Relaxed structures: Pb2Sn2Se3Te

In Pb2Sn2Se3Te, every Pb atom was replaced by Zn, Ge or Cd. Each began in the structure of Pb2Sn2Se3Te, and the atoms and the lattice relaxed within its symmetry.

Pb2Sn2Se3Te (P4mm), unstable to distortion according to a learned potential, relaxed in PBEsol (VASP):
{"group": "P4mm", "cell": {"a": 4.336, "c": 12.287}, "sites": [["Pb", "1a", 0, 0, 0.7585], ["Pb", "1b", 0.5, 0.5, 0.5116], ["Se", "1a", 0, 0, 0.0003], ["Se", "1b", 0.5, 0.5, 0.2402], ["Se", "1b", 0.5, 0.5, 0.7524], ["Sn", "1a", 0, 0, 0.2398], ["Sn", "1b", 0.5, 0.5, 0.0078], ["Te", "1a", 0, 0, 0.4894]]}

Zn2Sn2Se3Te (P4mm), unstable to distortion according to a learned potential, relaxed in PBEsol (VASP):
{"group": "P4mm", "cell": {"a": 4.085, "c": 11.3}, "sites": [["Se", "1a", 0, 0, 0.9786], ["Se", "1b", 0.5, 0.5, 0.2658], ["Se", "1b", 0.5, 0.5, 0.7422], ["Sn", "1a", 0, 0, 0.2498], ["Sn", "1b", 0.5, 0.5, 0.987], ["Te", "1a", 0, 0, 0.5165], ["Zn", "1a", 0, 0, 0.754], ["Zn", "1b", 0.5, 0.5, 0.5061]]}

Ge2Sn2Se3Te (P4mm), unstable to distortion according to a learned potential, relaxed in PBEsol (VASP):
{"group": "P4mm", "cell": {"a": 4.142, "c": 11.781}, "sites": [["Ge", "1a", 0, 0, 0.756], ["Ge", "1b", 0.5, 0.5, 0.5189], ["Se", "1a", 0, 0, 0.9836], ["Se", "1b", 0.5, 0.5, 0.2459], ["Se", "1b", 0.5, 0.5, 0.7409], ["Sn", "1a", 0, 0, 0.2484], ["Sn", "1b", 0.5, 0.5, 0.0027], ["Te", "1a", 0, 0, 0.5035]]}

Cd2Sn2Se3Te (P4mm), relaxed in PBEsol (VASP):
{"group": "P4mm", "cell": {"a": 4.17, "c": 11.765}, "sites": [["Cd", "1a", 0, 0, 0.7565], ["Cd", "1b", 0.5, 0.5, 0.5002], ["Se", "1a", 0, 0, 0.9931], ["Se", "1b", 0.5, 0.5, 0.2525], ["Se", "1b", 0.5, 0.5, 0.7502], ["Sn", "1a", 0, 0, 0.2456], ["Sn", "1b", 0.5, 0.5, 0.9914], ["Te", "1a", 0, 0, 0.5106]]}

Cd2Sn2Se3Te (P4mm), held on the lattice of Pb2Sn2Se3Te, relaxed in r2SCAN (VASP):
{"group": "P4mm", "cell": {"a": 4.38, "c": 12.655}, "sites": [["Cd", "1a", 0, 0, 0.7521], ["Cd", "1b", 0.5, 0.5, 0.5429], ["Se", "1a", 0, 0, 0.991], ["Se", "1b", 0.5, 0.5, 0.2218], ["Se", "1b", 0.5, 0.5, 0.7574], ["Sn", "1a", 0, 0, 0.2188], ["Sn", "1b", 0.5, 0.5, 0.9972], ["Te", "1a", 0, 0, 0.5187]]}

Cd2Sn2Se3Te (P4mm), held on the lattice of Pb2Sn2Se3Te, relaxed in PBEsol (VASP):
{"group": "P4mm", "cell": {"a": 4.325, "c": 12.332}, "sites": [["Cd", "1a", 0, 0, 0.7549], ["Cd", "1b", 0.5, 0.5, 0.5299], ["Se", "1a", 0, 0, 0.9892], ["Se", "1b", 0.5, 0.5, 0.2331], ["Se", "1b", 0.5, 0.5, 0.7518], ["Sn", "1a", 0, 0, 0.2357], ["Sn", "1b", 0.5, 0.5, 0.9975], ["Te", "1a", 0, 0, 0.5078]]}
